Relaxed structures: CaS

In CaS, a fraction x of the Ca atoms was replaced by Sr. Every composition used one cell of 8 atoms with 4 of these sites, and the atoms and the lattice relaxed.

SrCaS2 (P4/mmm), relaxed in LDA (Quantum ESPRESSO):
{"group": "P4/mmm", "cell": {"a": 4.066, "c": 5.747}, "sites": [["Ca", "1d", 0.5, 0.5, 0.5], ["S", "1b", 0, 0, 0.5], ["S", "1c", 0.5, 0.5, 0], ["Sr", "1a", 0, 0, 0]]}
